Relaxed structures: TaSi3C2Ge2

A uniaxial stress strained TaSi3C2Ge2 along [100]. Positive strain is tensile. Indices refer to the conventional cell of the ordered crystal (Pm). The atoms and the rest of the lattice relaxed, so that the only stress is the imposed one.

TaSi3C2Ge2 (Pm), -0.8% uniaxial strain along [100], relaxed in PBE:
{"group": "Pm", "cell": {"a": 5.088, "b": 3.002, "c": 7.636, "beta": 90.51}, "sites": [["C", "1a", 0.9639, 0, 0.5054], ["C", "1b", 0.4601, 0.5, 0.4773], ["Ge", "1a", 0.3011, 0, 0.0808], ["Ge", "1b", 0.7673, 0.5, 0.0871], ["Si", "1a", 0.2883, 0, 0.4042], ["Si", "1b", 0.4499, 0.5, 0.7247], ["Si", "1b", 0.8037, 0.5, 0.4199], ["Ta", "1a", 0.9657, 0, 0.8006]]}

TaSi3C2Ge2 (Pm), +0.8% uniaxial strain along [100], relaxed in PBE:
{"group": "Pm", "cell": {"a": 5.171, "b": 2.986, "c": 7.615, "beta": 90.51}, "sites": [["C", "1a", 0.9654, 0, 0.5046], ["C", "1b", 0.462, 0.5, 0.4778], ["Ge", "1a", 0.3013, 0, 0.0806], ["Ge", "1b", 0.7632, 0.5, 0.0861], ["Si", "1a", 0.288, 0, 0.405], ["Si", "1b", 0.4493, 0.5, 0.7259], ["Si", "1b", 0.8023, 0.5, 0.4195], ["Ta", "1a", 0.9686, 0, 0.8006]]}

TaSi3C2Ge2 (Pm), +1.6% uniaxial strain along [100], relaxed in PBE:
{"group": "Pm", "cell": {"a": 5.212, "b": 2.979, "c": 7.602, "beta": 90.49}, "sites": [["C", "1a", 0.9659, 0, 0.5042], ["C", "1b", 0.4628, 0.5, 0.4781], ["Ge", "1a", 0.3022, 0, 0.0804], ["Ge", "1b", 0.7608, 0.5, 0.0855], ["Si", "1a", 0.2878, 0, 0.4054], ["Si", "1b", 0.4483, 0.5, 0.7265], ["Si", "1b", 0.8015, 0.5, 0.4193], ["Ta", "1a", 0.9706, 0, 0.8007]]}

TaSi3C2Ge2 (Pm), +1.6% uniaxial strain along [100], other dimensions held, relaxed in PBE:
{"group": "Pm", "cell": {"a": 5.212, "b": 2.993, "c": 7.625, "beta": 90.47}, "sites": [["C", "1a", 0.9655, 0, 0.5041], ["C", "1b", 0.4623, 0.5, 0.4778], ["Ge", "1a", 0.3022, 0, 0.0806], ["Ge", "1b", 0.7619, 0.5, 0.0856], ["Si", "1a", 0.2879, 0, 0.4055], ["Si", "1b", 0.4478, 0.5, 0.7259], ["Si", "1b", 0.8017, 0.5, 0.4198], ["Ta", "1a", 0.9706, 0, 0.8006]]}
